Tetragonal NbMo4Pt2Rh from first principles

This crystal was built from NbMo4Pt2Cu (P-4m2; itself made from Mo3Pt by substitution) by replacing Cu by Rh.

Method
We optimised the atoms and lattice with plane-wave r2SCAN in our DFT code, keeping the symmetry. For comparison we relaxed it with the hybrid HSE06 (our DFT code), PBEsol (our DFT code) and the machine-learned potential MACE-MPA-0.

Computing times, on virtual CPUs of a shared AMD EPYC server
Method | k-points | One run
r2SCAN (our DFT code) | 8×8×8 | 88 s on 1 CPU
r2SCAN (VASP) | 8×8×8 | not given
PBEsol (our DFT code) | 8×8×8 | 49 s on 1 CPU
r2SCAN+SOC (our DFT code) | 8×8×8 | 1.9 min on 2 CPUs
HSE06 (our DFT code) | 7×7×7 | 45 s on 8 CPUs
HISS (our DFT code) | 7×7×7 | 49 s on 8 CPUs
MACE-MPA-0 | n/a | under 1 s on 1 CPU
One run is the wall time to compute the 8-atom cell from scratch, at fixed geometry with those k-points, plus any analysis of its bands, orbitals and charges, which differs between methods.

HSE06 tends to make a metal's bands too wide and its moments too large, so a GGA is often nearer to measurement. The density of states is a broadened average over interpolated bands, and can be 20% or more from the value at the Fermi level itself.

Properties
Property | Method and value
Formation energy (eV/atom) | r2SCAN gives −0.240, HSE06 gives −0.281, PBEsol gives −0.233, MACE-MPA-0 gives −0.213
Volume per atom (Å³) | r2SCAN gives 15.68, HSE06 gives 15.50, PBEsol gives 15.32, MACE-MPA-0 gives 16.03
Bulk modulus (GPa) | PBEsol gives 266, MACE-MPA-0 gives 231
Density of states at E_F (states/eV per atom) | r2SCAN gives 0.60, HSE06 gives 0.34, PBEsol gives 0.89
Shear modulus (GPa) | PBEsol gives 77, MACE-MPA-0 gives 60
Debye temperature from elasticity (K) | PBEsol gives 327, MACE-MPA-0 gives 291
Highest phonon at Γ (cm⁻¹) | HSE06 gives 273, PBEsol gives 258, MACE-MPA-0 gives 187

It has no band gap in r2SCAN. It has none in HSE06 or HISS either.

Stability
At 0 K, PBEsol finds an imaginary vibration in a supercell of 144 atoms, which may only come from too few k-points, though HSE06 finds no imaginary vibration at the zone centre.

Structure
The crystal is tetragonal (P-4m2). Its primitive cell in POSCAR format:
NbMo4Pt2Rh
1.0
5.0133 0 0
0 5.0133 0
0 0 4.9913
Rh Nb Mo Pt
1 1 4 2
Direct
0 0 0.5
0 0 0
0.2558 0.5 0.7117
0.7442 0.5 0.7117
0.5 0.7442 0.2883
0.5 0.2558 0.2883
0.5 0 0.7762
0 0.5 0.2238